Relaxed structures: Ga7As3PSb3

In Ga7As3PSb3, every Ga atom was replaced by Al or In. Each began in the structure of Ga7As3PSb3, and the atoms and the lattice relaxed within its symmetry.

Al7As3PSb3 (P1), held on the lattice of Ga7As3PSb3, relaxed in PBE:
14
Lattice="-0.0039 -6.3746 3.408 5.525 3.19 3.4066 -5.5297 3.1882 3.416" pbc="T T T"
As -0.008 0.008 0.5
Al -0.017 -0.057 2.998
Al -3.924 1.514 3.019
Al 3.257 2.626 3.014
Al 0.606 -4.092 3.05
P -0.796 -2.257 3.737
As -1.554 1.812 3.716
As 2.35 0.432 3.756
Al -0.827 -2.377 6.147
Al 2.529 0.499 6.25
Al -1.65 1.905 6.209
Sb 1.592 -1.813 7.167
Sb -2.394 -0.481 7.171
Sb 0.782 2.303 7.206
